Relaxed structures: HfSi2

The crystal structure of HfSi2 was changed from Fddd to Cmcm, Immm, AlB2 type or fluorite. The composition was held, and the atoms and the lattice relaxed within each structure's symmetry.

HfSi2 (Immm), relaxed in PBEsol:
{"group": "Immm", "cell": {"a": 3.106, "b": 3.395, "c": 8.913}, "sites": [["Hf", "2a", 0, 0, 0], ["Si", "4i", 0, 0, 0.3185]]}

HfSi2 (P6/mmm), unstable to distortion according to a learned potential, relaxed in PBEsol:
{"group": "P6/mmm", "cell": {"a": 4.029, "c": 3.413}, "sites": [["Hf", "1a", 0, 0, 0], ["Si", "2d", "1/3", "2/3", 0.5]]}

HfSi2 (Fm-3m), unstable to distortion according to a learned potential, relaxed in PBEsol:
{"group": "Fm-3m", "cell": {"a": 6.183}, "sites": [["Hf", "4a", 0, 0, 0], ["Si", "8c", 0.25, 0.25, 0.25]]}
